NbRh2Cu (P4/mmm)

This crystal was derived from ZrRh2Cu (P4/mmm) by replacing Zr by Nb.

How was it computed?
Structure relaxed by r2SCAN in a DFT program. Relaxed separately: the hybrid HSE06.

Computing times, on virtual CPUs of a shared Intel Xeon server
Method | k-points | One run
r2SCAN | 9×9×10 | 53 s on 1 CPU
r2SCAN+SOC | 9×9×10 | 2.8 min on 1 CPU
HSE06 | 7×7×8 | 75 s on 2 CPUs
One run is the wall time to compute the 4-atom cell from scratch, at fixed geometry with those k-points, plus any analysis of its bands, orbitals and charges, which differs between methods.

The plasma energy is the unscreened one, from the bands' slopes on the Fermi surface, which was sampled on a fine grid of its own, and not on the k-mesh. It is not the plasmon's energy, which is shifted by transitions between bands. Among metals that have been measured, Drude fits to optical data mostly come within 10% of such values for simple and noble metals. They are up to about 40% lower for transition metals and their compounds, and lower still for strongly correlated ones. The mean over directions is a root mean square. The resistivity is only the part that phonons cause in a perfect, ordered crystal, by the Boltzmann equation with harmonic phonons and no thermal expansion. In tests, half of 74 compounds measured 1.1 to 2 times r2SCAN's value, or 1.2 to 2.1 times PBEsol's, in part from their defects. A quarter measured more, carbides often several times as much, and a few about a third less than was computed. The mean over directions is the inverse of the mean conductivity, and is near a polycrystal's value. HSE06 tends to make a metal's bands too wide and its moments too large, so a GGA is often nearer to measurement.

Where are the atoms?
The crystal is tetragonal (P4/mmm). Its primitive cell in JSON:
{"lattice_angstrom": [[3.9801, 0.0, 0.0], [0.0, 3.9801, 0.0], [0.0, 0.0, 3.5436]], "species": ["Cu", "Nb", "Rh", "Rh"], "fractional": [[0.5, 0.5, 0.0], [0.0, 0.0, 0.0], [0.0, 0.5, 0.5], [0.5, 0.0, 0.5]]}

What is known of its stability?
At 0 K, r2SCAN finds no imaginary vibration in a supercell of 144 atoms.

What does the calculation predict?
Formation energy (eV/atom): r2SCAN gives −0.424, HSE06 gives −0.520
Volume per atom (Å³): r2SCAN gives 14.03, HSE06 gives 13.92
Resistivity from phonons at 300 K (mean over directions), in μΩ cm: r2SCAN gives 12.2
Drude plasma energy (mean over directions), in eV: r2SCAN gives 3.77

It has no band gap in r2SCAN, and the states at the Fermi level are mainly Nb d and Rh d. It has none in HSE06 either.